Relaxed structures: Sc4STe5

Films of Sc4STe5 were cut with (010) or (100) faces. Each has the bulk's composition, and bare surfaces. Indices refer to the conventional cell of the ordered crystal (C2/m). The in-plane lattice was held at the bulk's, and all atoms relaxed.

Sc4STe5 (C2/m), relaxed in r2SCAN:
{"group": "C2/m", "cell": {"a": 17.618, "b": 4.01, "c": 8.191, "beta": 102.67}, "sites": [["S", "2c", 0, 0, 0.5], ["Sc", "4i", 0.001, 0.5, 0.7425], ["Sc", "4i", 0.1615, 0, 0.5832], ["Te", "2a", 0, 0, 0], ["Te", "4i", 0.1636, 0.5, 0.8306], ["Te", "4i", 0.1662, 0.5, 0.3288]]}

The (010) surface of Sc4STe5 (C2/m), 7.8 Å film, relaxed in r2SCAN:
40
Lattice="8.1901 -0.0165 0 -3.8295 17.1969 0 0 0 18.8329" pbc="T T F"
Te 5.132 1.893 5.468
Te -0.772 15.288 5.468
Te 1.849 3.342 6.198
Te 2.512 13.838 6.198
Sc 2.48 0.54 6.494
Sc 1.881 16.64 6.494
Te -1.915 8.598 6.578
Sc 2.002 6.002 6.945
S 2.18 8.59 6.897
Sc 2.359 11.179 6.945
Te 0 0 7.969
Sc 4.192 2.879 8.06
Sc 0.169 14.302 8.06
S 4.095 -0.008 8.44
Sc 0.041 8.581 8.521
Sc 4.319 8.6 8.521
Te 4.185 5.734 8.627
Te 0.175 11.446 8.627
Te 0.02 5.758 8.826
Te 4.341 11.422 8.826
Te 6.256 2.824 10.007
Te -1.895 14.357 10.007
Te 2.09 2.848 10.206
Te 2.27 14.332 10.206
Sc 6.234 0.001 10.312
Sc -1.874 17.179 10.312
S 2.18 8.59 10.393
Sc 2.083 5.703 10.773
Sc 2.277 11.477 10.773
Te -1.915 8.598 10.864
S 4.095 -0.008 11.936
Sc 4.273 2.58 11.887
Sc 0.087 14.6 11.887
Te 0 0 12.255
Sc 3.796 8.042 12.339
Sc 0.565 9.138 12.339
Te 4.426 5.24 12.635
Te -0.066 11.941 12.635
Te 1.143 6.689 13.365
Te 3.217 10.491 13.365

The (010) surface of Sc4STe5 (C2/m), 7.8 Å film, relaxed in PBEsol:
40
Lattice="7.9919 -0.0035 0 -3.7103 16.879 0 0 0 18.8329" pbc="T T F"
Te 4.944 1.922 5.487
Te -0.662 14.953 5.487
Te 1.711 3.259 6.302
Te 2.571 13.617 6.302
Sc 2.41 0.514 6.483
Sc 1.872 16.362 6.483
Te -1.855 8.44 6.669
S 2.141 8.438 6.92
Sc 1.949 5.899 6.981
Sc 2.333 10.977 6.981
Te 0 0 7.966
Sc 4.045 2.772 8.121
Sc 0.237 14.103 8.121
S 3.996 -0.002 8.441
Te 4.163 5.61 8.603
Sc 0.107 8.445 8.587
Sc 4.175 8.43 8.587
Te 0.118 11.266 8.603
Te -0.019 5.632 8.86
Te 4.3 11.243 8.86
Te 6.156 2.804 9.973
Te -1.874 14.072 9.973
Sc 1.962 0.006 10.246
Te 1.973 2.826 10.23
Te 2.308 14.049 10.23
Sc 2.32 16.87 10.246
S 2.141 8.438 10.392
Sc 2.092 5.664 10.712
Sc 2.19 11.212 10.712
Te -1.855 8.44 10.867
S 3.996 -0.002 11.913
Sc 4.188 2.537 11.852
Sc 0.094 14.338 11.852
Te 0 0 12.164
Sc 3.727 7.922 12.35
Sc 0.555 8.953 12.35
Te 4.426 5.177 12.531
Te -0.144 11.698 12.531
Te 1.193 6.514 13.346
Te 3.089 10.362 13.346

The (100) surface of Sc4STe5 (C2/m), 8.4 Å film, relaxed in r2SCAN:
10
Lattice="4.0102 0 0 0 8.1901 0 0 0 18.6586" pbc="T T F"
Te 0 3.982 6.47
Te 0 8.003 6.47
Sc 2.005 5.992 6.765
Te 2.005 1.897 9.329
Sc 0 3.958 9.329
S 2.005 5.992 9.329
Sc 0 8.027 9.329
Sc 2.005 5.992 11.893
Te 0 3.982 12.189
Te 0 8.003 12.189

The (100) surface of Sc4STe5 (C2/m), 8.4 Å film, relaxed in PBEsol:
10
Lattice="3.8951 0 0 0 7.9919 0 0 0 18.6586" pbc="T T F"
Te 0 3.819 6.482
Te 0 7.876 6.482
Sc 1.948 5.847 6.781
Te 1.948 1.851 9.329
Sc 0 3.908 9.329
S 1.948 5.847 9.329
Sc 0 7.787 9.329
Sc 1.948 5.847 11.877
Te 0 3.819 12.176
Te 0 7.876 12.176
